Relaxed structures: CoPtSi2

Films of CoPtSi2 with (010) faces were cut to different thicknesses. Each has the bulk's composition, and bare surfaces. Indices refer to the conventional cell of the ordered crystal (Pmc21). The in-plane lattice was held at the bulk's, and all atoms relaxed.

The (010) surface of CoPtSi2 (Pmc21), 11.8 Å film, relaxed in PBEsol (GPAW):
16
Lattice="5.2746 0 0 0 3.3736 0 0 0 24.0501" pbc="T T F"
Pt 5.096 1.687 6.753
Si 3.564 0 7.264
Si 1.682 1.687 8.215
Co 0.066 0 8.794
Co 2.704 0 9.351
Si 4.332 1.687 9.926
Si 0.972 0 10.859
Pt 2.682 1.687 11.653
Pt 0.045 1.687 12.397
Si 3.609 0 13.191
Si 1.695 1.687 14.125
Co 0.067 0 14.699
Co 2.703 0 15.256
Si 4.32 1.687 15.835
Si 0.927 0 16.786
Pt 2.459 1.687 17.297

The (010) surface of CoPtSi2 (Pmc21), 17.7 Å film, relaxed in PBEsol (GPAW):
24
Lattice="5.2746 0 0 0 3.3736 0 0 0 29.9561" pbc="T T F"
Pt 5.086 1.687 6.753
Si 3.554 0 7.265
Si 1.667 1.687 8.221
Co 0.053 0 8.798
Co 2.693 0 9.348
Si 4.327 1.687 9.938
Si 0.962 0 10.867
Pt 2.67 1.687 11.649
Pt 0.034 1.687 12.404
Si 3.592 0 13.189
Si 1.683 1.687 14.14
Co 0.053 0 14.691
Co 2.69 0 15.265
Si 4.32 1.687 15.816
Si 0.954 0 16.767
Pt 2.671 1.687 17.552
Pt 0.032 1.687 18.307
Si 3.599 0 19.089
Si 1.69 1.687 20.018
Co 0.056 0 20.608
Co 2.691 0 21.159
Si 4.304 1.687 21.735
Si 0.917 0 22.691
Pt 2.448 1.687 23.203
